Pt2CuGa2 (P-3m1)

This crystal was derived from Pt2ZnGa2 (P-3m1) by replacing Zn by Cu.

Method
Structure relaxed by r2SCAN in our DFT code. Also run on that structure: RPA@r2SCAN (VASP). Relaxed separately: the hybrid HSE06 (our DFT code) and PBEsol (our DFT code).

Computing times, on virtual CPUs of a shared AMD EPYC server
Method | k-points | One run
r2SCAN (our DFT code) | 10×10×7 | 36 s on 1 CPU
r2SCAN (VASP) | 10×10×7 | not given
PBEsol (our DFT code) | 10×10×7 | 27 s on 1 CPU
SCAN (VASP) | 10×10×7 | not given
TM (VASP) | 10×10×7 | not given
HSE06 (our DFT code) | 8×8×6 | 38 s on 4 CPUs
HISS (our DFT code) | 8×8×6 | 36 s on 4 CPUs
RPA@r2SCAN (VASP) | n/a | not given
One run is the wall time to compute the 5-atom cell from scratch, at fixed geometry with those k-points, plus any analysis of its bands, orbitals and charges, which differs between methods. The RPA's time for a cell covers about twenty starts of its program, on the primitive cell and several k-meshes, which count as one run.

The RPA's numerical error is about 5 meV per atom in a crystal with a clear gap and 15 in one without, or at times three times that, so it doesn't resolve smaller differences. HSE06 tends to make a metal's bands too wide and its moments too large, so a GGA is often nearer to measurement. The density of states is a broadened average over interpolated bands, and can be 20% or more from the value at the Fermi level itself.

Properties
Property | r2SCAN | HSE06 | PBEsol | RPA@r2SCAN
Formation energy (eV/atom) | −0.511 | −0.589 | −0.456 | −0.490
Volume per atom (Å³) | 15.80 | 15.92 | 15.62 | n/a
Bulk modulus (GPa) | n/a | 152 | 164 | n/a
Density of states at E_F (states/eV per atom) | 0.36 | 0.33 | 0.38 | n/a
Shear modulus (GPa) | n/a | n/a | 32 | n/a
Debye temperature from elasticity (K) | n/a | n/a | 214 | n/a
Highest phonon at Γ (cm⁻¹) | 216 | 216 | 221 | n/a

It has no band gap in r2SCAN. It has none in HSE06 or HISS either.

Stability
At 0 K, r2SCAN finds no imaginary vibration at the zone centre.

Structure
data_Pt2CuGa2
_symmetry_space_group_name_H-M 'P-3m1'
_symmetry_Int_Tables_number 164
_cell_length_a 4.191
_cell_length_b 4.191
_cell_length_c 5.194
_cell_angle_alpha 90
_cell_angle_beta 90
_cell_angle_gamma 120
loop_
_atom_site_label
_atom_site_fract_x
_atom_site_fract_y
_atom_site_fract_z
Cu1 0 0 0
Ga1 0.6667 0.3333 0.3405
Pt1 0.3333 0.6667 0.1784